Relaxed structures: GaAl2AsSb2

In GaAl2AsSb2, one Al atom in 16 (site 1 of 4) was replaced by Zn or Sn. All runs used one cell of 48 atoms, in which the atoms and the lattice relaxed.

GaAl2AsSb2 (P3m1), relaxed in r2SCAN+rVV10:
{"group": "P3m1", "cell": {"a": 4.22, "c": 20.875}, "sites": [["Al", "1a", 0, 0, 0.1528], ["Al", "1a", 0, 0, 0.5008], ["Al", "1c", "2/3", "1/3", 0.327], ["Al", "1c", "2/3", "1/3", 0.9993], ["As", "1a", 0, 0, 0.0345], ["As", "1c", "2/3", "1/3", 0.8809], ["Ga", "1a", 0, 0, 0.8446], ["Ga", "1c", "2/3", "1/3", 0.6731], ["Sb", "1a", 0, 0, 0.3732], ["Sb", "1a", 0, 0, 0.7176], ["Sb", "1c", "2/3", "1/3", 0.1996], ["Sb", "1c", "2/3", "1/3", 0.5465]]}

Zn substituting for Al (site 1 of 4) in GaAl2AsSb2 (P3m1), 1 in 16, relaxed in r2SCAN:
{"group": "P3m1", "cell": {"a": 8.441, "c": 21.023}, "sites": [["Al", "1a", 0, 0, 0.3249], ["Al", "1c", "2/3", "1/3", 0.1507], ["Al", "1c", "2/3", "1/3", 0.4999], ["Al", "3d", 0.0055, 0.5028, 0.001], ["Al", "3d", 0.1665, 0.3329, 0.4998], ["Al", "3d", 0.1676, 0.3352, 0.1498], ["Al", "3d", 0.5, 0.0001, 0.3262], ["As", "1a", 0, 0, 0.8825], ["As", "1c", "2/3", "1/3", 0.0339], ["As", "3d", 0.0009, 0.5004, 0.8821], ["As", "3d", 0.1666, 0.3332, 0.0341], ["Ga", "1a", 0, 0, 0.673], ["Ga", "1c", "2/3", "1/3", 0.8475], ["Ga", "3d", 0.1648, 0.3295, 0.8465], ["Ga", "3d", 0.5001, 0.0003, 0.6724], ["Sb", "1a", 0, 0, 0.1985], ["Sb", "1a", 0, 0, 0.5469], ["Sb", "1c", "2/3", "1/3", 0.3731], ["Sb", "1c", "2/3", "1/3", 0.7191], ["Sb", "3d", 0.1663, 0.3327, 0.3729], ["Sb", "3d", 0.167, 0.334, 0.7186], ["Sb", "3d", 0.5, 0, 0.5465], ["Sb", "3d", 0.5, 0, 0.1999], ["Zn", "1a", 0, 0, 0.0003]]}

Zn substituting for Al (site 1 of 4) in GaAl2AsSb2 (P3m1), 1 in 16, relaxed in PBEsol:
{"group": "P3m1", "cell": {"a": 8.414, "c": 20.954}, "sites": [["Al", "1a", 0, 0, 0.3246], ["Al", "1c", "2/3", "1/3", 0.1504], ["Al", "1c", "2/3", "1/3", 0.4999], ["Al", "3d", 0, 0.5, 0.326], ["Al", "3d", 0.0056, 0.5028, 0.0012], ["Al", "3d", 0.1664, 0.3329, 0.4999], ["Al", "3d", 0.1676, 0.3352, 0.1495], ["As", "1a", 0, 0, 0.883], ["As", "1c", "2/3", "1/3", 0.0332], ["As", "3d", 0.001, 0.5005, 0.8819], ["As", "3d", 0.1656, 0.3313, 0.0333], ["Ga", "1a", 0, 0, 0.6733], ["Ga", "1c", "2/3", "1/3", 0.8477], ["Ga", "3d", 0.1648, 0.3295, 0.8467], ["Ga", "3d", 0.5002, 0.0003, 0.6727], ["Sb", "1a", 0, 0, 0.1983], ["Sb", "1a", 0, 0, 0.5473], ["Sb", "1c", "2/3", "1/3", 0.3731], ["Sb", "1c", "2/3", "1/3", 0.7195], ["Sb", "3d", 0, 0.5, 0.5468], ["Sb", "3d", 0, 0.5, 0.1997], ["Sb", "3d", 0.1663, 0.3325, 0.3729], ["Sb", "3d", 0.167, 0.3341, 0.7189], ["Zn", "1a", 0, 0, 0.0005]]}

Zn substituting for Al (site 1 of 4) in GaAl2AsSb2 (P3m1), 1 in 16, relaxed in r2SCAN+rVV10:
{"group": "P3m1", "cell": {"a": 8.408, "c": 20.963}, "sites": [["Al", "1a", 0, 0, 0.3248], ["Al", "1c", "2/3", "1/3", 0.1505], ["Al", "1c", "2/3", "1/3", 0.5], ["Al", "3d", 0.0054, 0.5027, 0.0008], ["Al", "3d", 0.1664, 0.3329, 0.5], ["Al", "3d", 0.1676, 0.3351, 0.1495], ["Al", "3d", 0.5, 0, 0.3261], ["As", "1a", 0, 0, 0.8824], ["As", "1c", "2/3", "1/3", 0.0336], ["As", "3d", 0.0009, 0.5004, 0.8819], ["As", "3d", 0.1664, 0.3327, 0.0337], ["Ga", "1a", 0, 0, 0.6731], ["Ga", "1c", "2/3", "1/3", 0.8474], ["Ga", "3d", 0.1648, 0.3296, 0.8464], ["Ga", "3d", 0.5001, 0.0003, 0.6726], ["Sb", "1a", 0, 0, 0.1985], ["Sb", "1a", 0, 0, 0.5472], ["Sb", "1c", "2/3", "1/3", 0.3733], ["Sb", "1c", "2/3", "1/3", 0.7193], ["Sb", "3d", 0, 0.5, 0.5468], ["Sb", "3d", 0, 0.5, 0.1999], ["Sb", "3d", 0.1663, 0.3326, 0.3731], ["Sb", "3d", 0.167, 0.3341, 0.7188], ["Zn", "1a", 0, 0, 0.0001]]}

Sn substituting for Al (site 1 of 4) in GaAl2AsSb2 (P3m1), 1 in 16, spin-polarized, relaxed in r2SCAN:
{"group": "P3m1", "cell": {"a": 8.527, "c": 20.932}, "sites": [["Al", "1a", 0, 0, 0.3255], ["Al", "1c", "2/3", "1/3", 0.1532], ["Al", "1c", "2/3", "1/3", 0.5015], ["Al", "3d", 0.1662, 0.3324, 0.5007], ["Al", "3d", 0.169, 0.338, 0.1548], ["Al", "3d", 0.5003, 0.0006, 0.3283], ["Al", "3d", 0.5005, 0.001, 0.9979], ["As", "1a", 0, 0, 0.8754], ["As", "1c", "2/3", "1/3", 0.0346], ["As", "3d", 0.1784, 0.3569, 0.0367], ["As", "3d", 0.5004, 0.0008, 0.8799], ["Ga", "1a", 0, 0, 0.6736], ["Ga", "1c", "2/3", "1/3", 0.8441], ["Ga", "3d", 0.0003, 0.5001, 0.6727], ["Ga", "3d", 0.1682, 0.3364, 0.8447], ["Sb", "1a", 0, 0, 0.1969], ["Sb", "1a", 0, 0, 0.5464], ["Sb", "1c", "2/3", "1/3", 0.3738], ["Sb", "1c", "2/3", "1/3", 0.7165], ["Sb", "3d", 0.0007, 0.5003, 0.5456], ["Sb", "3d", 0.166, 0.3319, 0.3726], ["Sb", "3d", 0.167, 0.3339, 0.717], ["Sb", "3d", 0.501, 0.002, 0.2008], ["Sn", "1a", 0, 0, 0.0028]]}

Sn substituting for Al (site 1 of 4) in GaAl2AsSb2 (P3m1), 1 in 16, spin-polarized, relaxed in PBEsol:
{"group": "P3m1", "cell": {"a": 8.502, "c": 20.856}, "sites": [["Al", "1a", 0, 0, 0.3252], ["Al", "1c", "2/3", "1/3", 0.153], ["Al", "1c", "2/3", "1/3", 0.5018], ["Al", "3d", 0.1661, 0.3322, 0.5007], ["Al", "3d", 0.169, 0.338, 0.1548], ["Al", "3d", 0.5003, 0.0006, 0.3284], ["Al", "3d", 0.501, 0.002, 0.9977], ["As", "1a", 0, 0, 0.8752], ["As", "1c", "2/3", "1/3", 0.0343], ["As", "3d", 0.1782, 0.3563, 0.0363], ["As", "3d", 0.5005, 0.001, 0.8795], ["Ga", "1a", 0, 0, 0.6739], ["Ga", "1c", "2/3", "1/3", 0.844], ["Ga", "3d", 0.0005, 0.5003, 0.6728], ["Ga", "3d", 0.1682, 0.3363, 0.845], ["Sb", "1a", 0, 0, 0.1967], ["Sb", "1a", 0, 0, 0.5468], ["Sb", "1c", "2/3", "1/3", 0.374], ["Sb", "1c", "2/3", "1/3", 0.7164], ["Sb", "3d", 0.0009, 0.5005, 0.5458], ["Sb", "3d", 0.1658, 0.3317, 0.3726], ["Sb", "3d", 0.1669, 0.3338, 0.7173], ["Sb", "3d", 0.5011, 0.0022, 0.2008], ["Sn", "1a", 0, 0, 0.0028]]}

Sn substituting for Al (site 1 of 4) in GaAl2AsSb2 (P3m1), 1 in 16, spin-polarized, relaxed in r2SCAN+rVV10:
{"group": "P3m1", "cell": {"a": 8.495, "c": 20.864}, "sites": [["Al", "1a", 0, 0, 0.3253], ["Al", "1c", "2/3", "1/3", 0.153], ["Al", "1c", "2/3", "1/3", 0.5017], ["Al", "3d", 0.1662, 0.3323, 0.5008], ["Al", "3d", 0.169, 0.338, 0.1546], ["Al", "3d", 0.5003, 0.0006, 0.3284], ["Al", "3d", 0.5007, 0.0014, 0.9976], ["As", "1a", 0, 0, 0.8754], ["As", "1c", "2/3", "1/3", 0.0344], ["As", "3d", 0.1784, 0.3568, 0.0365], ["As", "3d", 0.5004, 0.0009, 0.8796], ["Ga", "1a", 0, 0, 0.6738], ["Ga", "1c", "2/3", "1/3", 0.8439], ["Ga", "3d", 0.0004, 0.5002, 0.6728], ["Ga", "3d", 0.1682, 0.3364, 0.8447], ["Sb", "1a", 0, 0, 0.1968], ["Sb", "1a", 0, 0, 0.5468], ["Sb", "1c", "2/3", "1/3", 0.374], ["Sb", "1c", "2/3", "1/3", 0.7165], ["Sb", "3d", 0.0008, 0.5004, 0.5459], ["Sb", "3d", 0.1659, 0.3318, 0.3727], ["Sb", "3d", 0.1669, 0.3339, 0.7172], ["Sb", "3d", 0.501, 0.0021, 0.2008], ["Sn", "1a", 0, 0, 0.0027]]}
